Relaxed structures: Ca6As2Cl3Br3

In Ca6As2Cl3Br3, one Cl atom in 6 (site 2 of 2) was replaced by S, Te or I. All runs used one cell of 28 atoms, in which the atoms and the lattice relaxed.

S substituting for Cl (site 2 of 2) in Ca6As2Cl3Br3 (P-4m2), 1 in 6, spin-polarized, relaxed in PBEsol (VASP):
{"group": "I-42m", "cell": {"a": 8.147, "c": 23.184}, "sites": [["As", "4c", 0, 0.5, 0], ["As", "4d", 0, 0.5, 0.25], ["Br", "4e", 0, 0, 0.2441], ["Br", "8i", 0.2398, 0.2398, 0.3738], ["Ca", "8h", 0, 0.5, 0.1251], ["Ca", "8i", 0.2414, 0.2414, 0.0036], ["Ca", "8i", 0.2496, 0.2496, 0.7463], ["Cl", "2b", 0, 0, 0.5], ["Cl", "8i", 0.2475, 0.2475, 0.6262], ["S", "2a", 0, 0, 0]]}

Te substituting for Cl (site 2 of 2) in Ca6As2Cl3Br3 (P-4m2), 1 in 6, spin-polarized, relaxed in PBEsol (VASP):
{"group": "I-42m", "cell": {"a": 8.228, "c": 23.113}, "sites": [["As", "4c", 0, 0.5, 0], ["As", "4d", 0, 0.5, 0.25], ["Br", "4e", 0, 0, 0.2389], ["Br", "8i", 0.2301, 0.2301, 0.3742], ["Ca", "8h", 0, 0.5, 0.1258], ["Ca", "8i", 0.2417, 0.2417, 0.504], ["Ca", "8i", 0.2493, 0.2493, 0.7466], ["Cl", "2b", 0, 0, 0.5], ["Cl", "8i", 0.2422, 0.2422, 0.626], ["Te", "2a", 0, 0, 0]]}

I substituting for Cl (site 2 of 2) in Ca6As2Cl3Br3 (P-4m2), 1 in 6, relaxed in PBEsol (VASP):
{"group": "I-42m", "cell": {"a": 8.261, "c": 23.034}, "sites": [["As", "4c", 0, 0.5, 0], ["As", "4d", 0, 0.5, 0.25], ["Br", "4e", 0, 0, 0.2447], ["Br", "8i", 0.2401, 0.2401, 0.375], ["Ca", "8h", 0, 0.5, 0.125], ["Ca", "8i", 0.2393, 0.2393, 0.5038], ["Ca", "8i", 0.2497, 0.2497, 0.7464], ["Cl", "2b", 0, 0, 0.5], ["Cl", "8i", 0.2466, 0.2466, 0.6251], ["I", "2a", 0, 0, 0]]}
